Relaxed structures: Cu2CdGeSe4

Biaxial strain was applied to Cu2CdGeSe4 in the (100) plane. Positive strain is tensile. The atoms and the rest of the lattice relaxed, so that the only stress is the imposed one.

Cu2CdGeSe4 (I-42m), relaxed in PBEsol+D3(BJ) (SIESTA):
{"group": "I-42m", "cell": {"a": 5.739, "c": 10.842}, "sites": [["Cd", "2a", 0, 0, 0], ["Cu", "4d", 0, 0.5, 0.25], ["Ge", "2b", 0, 0, 0.5], ["Se", "8i", 0.2351, 0.2351, 0.6381]]}

Cu2CdGeSe4 (I-42m), -1.5% biaxial strain in the (100) plane, relaxed in HSE06 (VASP):
{"group": "I222", "cell": {"a": 5.708, "b": 5.894, "c": 10.992}, "sites": [["Cd", "2a", 0, 0, 0], ["Cu", "4j", 0, 0.5, 0.2523], ["Ge", "2c", 0, 0, 0.5], ["Se", "8k", 0.2299, 0.2276, 0.3668]]}

Cu2CdGeSe4 (I-42m), -1.5% biaxial strain in the (100) plane, relaxed in PBEsol (VASP):
{"group": "I222", "cell": {"a": 5.653, "b": 5.851, "c": 10.864}, "sites": [["Cd", "2a", 0, 0, 0], ["Cu", "4j", 0, 0.5, 0.2526], ["Ge", "2c", 0, 0, 0.5], ["Se", "8k", 0.2337, 0.231, 0.3626]]}

Cu2CdGeSe4 (I-42m), -1.5% biaxial strain in the (100) plane, relaxed in r2SCAN (VASP):
{"group": "I222", "cell": {"a": 5.691, "b": 5.886, "c": 10.919}, "sites": [["Cd", "2a", 0, 0, 0], ["Cu", "4j", 0, 0.5, 0.2524], ["Ge", "2c", 0, 0, 0.5], ["Se", "8k", 0.2314, 0.2291, 0.3642]]}

Cu2CdGeSe4 (I-42m), -1.5% biaxial strain in the (100) plane, relaxed in SOGGA (VASP):
{"group": "I222", "cell": {"a": 5.633, "b": 5.834, "c": 10.797}, "sites": [["Cd", "2a", 0, 0, 0], ["Cu", "4j", 0, 0.5, 0.2529], ["Ge", "2c", 0, 0, 0.5], ["Se", "8k", 0.2337, 0.2307, 0.3623]]}

Cu2CdGeSe4 (I-42m), -1.5% biaxial strain in the (100) plane, relaxed in PBEsol+D3(BJ) (SIESTA):
{"group": "I222", "cell": {"a": 5.653, "b": 5.863, "c": 10.68}, "sites": [["Cd", "2a", 0, 0, 0], ["Cu", "4j", 0, 0.5, 0.2548], ["Ge", "2c", 0, 0, 0.5], ["Se", "8k", 0.2376, 0.2324, 0.3614]]}

Cu2CdGeSe4 (I-42m), -3% biaxial strain in the (100) plane, relaxed in HSE06 (VASP):
{"group": "I222", "cell": {"a": 5.621, "b": 5.999, "c": 10.825}, "sites": [["Cd", "2a", 0, 0, 0], ["Cu", "4j", 0, 0.5, 0.2548], ["Ge", "2c", 0, 0, 0.5], ["Se", "8k", 0.2313, 0.2264, 0.3662]]}

Cu2CdGeSe4 (I-42m), -3% biaxial strain in the (100) plane, relaxed in PBEsol (VASP):
{"group": "I222", "cell": {"a": 5.567, "b": 5.962, "c": 10.699}, "sites": [["Cd", "2a", 0, 0, 0], ["Cu", "4j", 0, 0.5, 0.2557], ["Ge", "2c", 0, 0, 0.5], ["Se", "8k", 0.2352, 0.2294, 0.3621]]}

Cu2CdGeSe4 (I-42m), -3% biaxial strain in the (100) plane, relaxed in r2SCAN (VASP):
{"group": "I222", "cell": {"a": 5.604, "b": 5.996, "c": 10.752}, "sites": [["Cd", "2a", 0, 0, 0], ["Cu", "4j", 0, 0.5, 0.2556], ["Ge", "2c", 0, 0, 0.5], ["Se", "8k", 0.2329, 0.2276, 0.3637]]}

Cu2CdGeSe4 (I-42m), -3% biaxial strain in the (100) plane, relaxed in SOGGA (VASP):
{"group": "I222", "cell": {"a": 5.548, "b": 5.947, "c": 10.632}, "sites": [["Cd", "2a", 0, 0, 0], ["Cu", "4j", 0, 0.5, 0.2563], ["Ge", "2c", 0, 0, 0.5], ["Se", "8k", 0.2354, 0.229, 0.3618]]}

Cu2CdGeSe4 (I-42m), -3% biaxial strain in the (100) plane, relaxed in PBEsol+D3(BJ) (SIESTA):
{"group": "I222", "cell": {"a": 5.567, "b": 5.981, "c": 10.517}, "sites": [["Cd", "2a", 0, 0, 0], ["Cu", "4j", 0, 0.5, 0.2607], ["Ge", "2c", 0, 0, 0.5], ["Se", "8k", 0.2406, 0.2294, 0.3609]]}

Cu2CdGeSe4 (I-42m), -4.5% biaxial strain in the (100) plane, relaxed in HSE06 (VASP):
{"group": "I222", "cell": {"a": 5.535, "b": 6.105, "c": 10.658}, "sites": [["Cd", "2a", 0, 0, 0], ["Cu", "4j", 0, 0.5, 0.2584], ["Ge", "2c", 0, 0, 0.5], ["Se", "8k", 0.233, 0.2248, 0.3655]]}

Cu2CdGeSe4 (I-42m), -4.5% biaxial strain in the (100) plane, relaxed in PBEsol (VASP):
{"group": "I222", "cell": {"a": 5.481, "b": 6.074, "c": 10.534}, "sites": [["Cd", "2a", 0, 0, 0], ["Cu", "4j", 0, 0.5, 0.2595], ["Ge", "2c", 0, 0, 0.5], ["Se", "8k", 0.2369, 0.2276, 0.3615]]}

Cu2CdGeSe4 (I-42m), -4.5% biaxial strain in the (100) plane, relaxed in r2SCAN (VASP):
{"group": "I222", "cell": {"a": 5.517, "b": 6.103, "c": 10.586}, "sites": [["Cd", "2a", 0, 0, 0], ["Cu", "4j", 0, 0.5, 0.2589], ["Ge", "2c", 0, 0, 0.5], ["Se", "8k", 0.2344, 0.2261, 0.3631]]}

Cu2CdGeSe4 (I-42m), -4.5% biaxial strain in the (100) plane, relaxed in SOGGA (VASP):
{"group": "I222", "cell": {"a": 5.462, "b": 6.059, "c": 10.468}, "sites": [["Cd", "2a", 0, 0, 0], ["Cu", "4j", 0, 0.5, 0.2605], ["Ge", "2c", 0, 0, 0.5], ["Se", "8k", 0.2374, 0.227, 0.3612]]}

Cu2CdGeSe4 (I-42m), -4.5% biaxial strain in the (100) plane, relaxed in PBEsol+D3(BJ) (SIESTA):
{"group": "I222", "cell": {"a": 5.481, "b": 6.096, "c": 10.355}, "sites": [["Cd", "2a", 0, 0, 0], ["Cu", "4j", 0, 0.5, 0.2682], ["Ge", "2c", 0, 0, 0.5], ["Se", "8k", 0.2442, 0.2259, 0.3602]]}

Cu2CdGeSe4 (I-42m), -4.5% biaxial strain in the (100) plane, other dimensions held, relaxed in HSE06 (VASP):
{"group": "I222", "cell": {"a": 5.535, "b": 5.795, "c": 10.658}, "sites": [["Cd", "2a", 0, 0, 0], ["Cu", "4j", 0, 0.5, 0.255], ["Ge", "2c", 0, 0, 0.5], ["Se", "8k", 0.2325, 0.2274, 0.3653]]}

Cu2CdGeSe4 (I-42m), -4.5% biaxial strain in the (100) plane, other dimensions held, relaxed in PBEsol (VASP):
{"group": "I222", "cell": {"a": 5.481, "b": 5.739, "c": 10.534}, "sites": [["Cd", "2a", 0, 0, 0], ["Cu", "4j", 0, 0.5, 0.2559], ["Ge", "2c", 0, 0, 0.5], ["Se", "8k", 0.2361, 0.2298, 0.362]]}

Cu2CdGeSe4 (I-42m), -4.5% biaxial strain in the (100) plane, other dimensions held, relaxed in r2SCAN (VASP):
{"group": "I222", "cell": {"a": 5.517, "b": 5.777, "c": 10.586}, "sites": [["Cd", "2a", 0, 0, 0], ["Cu", "4j", 0, 0.5, 0.2558], ["Ge", "2c", 0, 0, 0.5], ["Se", "8k", 0.2341, 0.2281, 0.3632]]}

Cu2CdGeSe4 (I-42m), -4.5% biaxial strain in the (100) plane, other dimensions held, relaxed in SOGGA (VASP):
{"group": "I222", "cell": {"a": 5.462, "b": 5.719, "c": 10.468}, "sites": [["Cd", "2a", 0, 0, 0], ["Cu", "4j", 0, 0.5, 0.257], ["Ge", "2c", 0, 0, 0.5], ["Se", "8k", 0.2366, 0.2291, 0.3617]]}

Cu2CdGeSe4 (I-42m), -4.5% biaxial strain in the (100) plane, other dimensions held, relaxed in PBEsol+D3(BJ) (SIESTA):
{"group": "I222", "cell": {"a": 5.481, "b": 5.739, "c": 10.355}, "sites": [["Cd", "2a", 0, 0, 0], ["Cu", "4j", 0, 0.5, 0.272], ["Ge", "2c", 0, 0, 0.5], ["Se", "8k", 0.2476, 0.2229, 0.3608]]}
